Relaxed structures: HfS2

In HfS2, one Hf atom in 9 was replaced by Mg, Mn or Cu. All runs used one cell of 27 atoms, in which the atoms and the lattice relaxed.

HfS2 (P-3m1), relaxed in r2SCAN+rVV10:
{"group": "P-3m1", "cell": {"a": 3.63, "c": 5.881}, "sites": [["Hf", "1a", 0, 0, 0], ["S", "2d", "1/3", "2/3", 0.7555]]}

Mg substituting for Hf in HfS2 (P-3m1), 1 in 9, relaxed in r2SCAN+rVV10:
{"group": "R-3m", "cell": {"a": 10.912, "c": 17.198}, "sites": [["Hf", "6c", 0, 0, 0.3319], ["Hf", "18f", 0, 0.3291, 0], ["Mg", "3a", 0, 0, 0], ["S", "18h", 0.106, 0.553, 0.5834], ["S", "18h", 0.1106, 0.2212, 0.583], ["S", "18h", 0.1107, 0.5554, 0.9173]]}

Mg substituting for Hf in HfS2 (P-3m1), 1 in 9, relaxed in rVV10:
{"group": "R-3m", "cell": {"a": 11.027, "c": 17.197}, "sites": [["Hf", "6c", 0, 0, 0.3315], ["Hf", "18f", 0, 0.3289, 0], ["Mg", "3a", 0, 0, 0], ["S", "18h", 0.1063, 0.5532, 0.5826], ["S", "18h", 0.1106, 0.2211, 0.5821], ["S", "18h", 0.1107, 0.5553, 0.9162]]}

Mn substituting for Hf in HfS2 (P-3m1), 1 in 9, spin-polarized, relaxed in r2SCAN+rVV10:
{"group": "R-3m", "cell": {"a": 10.802, "c": 17.67}, "sites": [["Hf", "6c", 0, 0, 0.3325], ["Hf", "18f", 0, 0.3313, 0], ["Mn", "3a", 0, 0, 0], ["S", "18h", 0.1045, 0.209, 0.9213], ["S", "18h", 0.1102, 0.5551, 0.9178], ["S", "18h", 0.111, 0.222, 0.585]]}

Mn substituting for Hf in HfS2 (P-3m1), 1 in 9, spin-polarized, relaxed in rVV10:
{"group": "R-3m", "cell": {"a": 10.907, "c": 17.549}, "sites": [["Hf", "6c", 0, 0, 0.3323], ["Hf", "18f", 0, 0.331, 0], ["Mn", "3a", 0, 0, 0], ["S", "18h", 0.1043, 0.2085, 0.9198], ["S", "18h", 0.1101, 0.5551, 0.9163], ["S", "18h", 0.1111, 0.2221, 0.5835]]}

Cu substituting for Hf in HfS2 (P-3m1), 1 in 9, spin-polarized, relaxed in r2SCAN+rVV10:
{"group": "R-3m", "cell": {"a": 10.843, "c": 17.342}, "sites": [["Cu", "3a", 0, 0, 0], ["Hf", "6c", 0, 0, 0.3323], ["Hf", "18f", 0, 0.3307, 0], ["S", "18h", 0.1073, 0.2147, 0.9195], ["S", "18h", 0.1106, 0.5553, 0.9166], ["S", "18h", 0.1107, 0.2215, 0.5836]]}

Cu substituting for Hf in HfS2 (P-3m1), 1 in 9, spin-polarized, relaxed in rVV10 (doubtful):
{"group": "R-3m", "cell": {"a": 10.96, "c": 17.12}, "sites": [["Cu", "3a", 0, 0, 0], ["Hf", "6c", 0, 0, 0.3327], ["Hf", "18f", 0, 0.3304, 0], ["S", "18h", 0.1088, 0.2176, 0.9157], ["S", "18h", 0.1108, 0.5554, 0.9155], ["S", "18h", 0.1111, 0.2222, 0.5815]]}
